Relaxed structures: Cs2PtAuO6

Hydrostatic pressure was applied to Cs2PtAuO6. The atoms and the lattice relaxed at each pressure.

Cs2PtAuO6 (Fm-3m), at 5 GPa, relaxed in PBE (VASP):
{"group": "Fm-3m", "cell": {"a": 8.342}, "sites": [["Au", "4b", 0, 0, 0.5], ["Cs", "8c", 0.25, 0.25, 0.25], ["O", "24e", 0, 0, 0.2364], ["Pt", "4a", 0, 0, 0]]}

Cs2PtAuO6 (Fm-3m), at 10 GPa, relaxed in PBE (VASP):
{"group": "Fm-3m", "cell": {"a": 8.227}, "sites": [["Au", "4b", 0, 0, 0.5], ["Cs", "8c", 0.25, 0.25, 0.25], ["O", "24e", 0, 0, 0.2386], ["Pt", "4a", 0, 0, 0]]}

Cs2PtAuO6 (Fm-3m), at 15 GPa, relaxed in PBE (VASP):
{"group": "Fm-3m", "cell": {"a": 8.137}, "sites": [["Au", "4b", 0, 0, 0.5], ["Cs", "8c", 0.25, 0.25, 0.25], ["O", "24e", 0, 0, 0.24], ["Pt", "4a", 0, 0, 0]]}

Cs2PtAuO6 (Fm-3m), at 20 GPa, relaxed in PBE (VASP):
{"group": "Fm-3m", "cell": {"a": 8.062}, "sites": [["Au", "4b", 0, 0, 0.5], ["Cs", "8c", 0.25, 0.25, 0.25], ["O", "24e", 0, 0, 0.2409], ["Pt", "4a", 0, 0, 0]]}
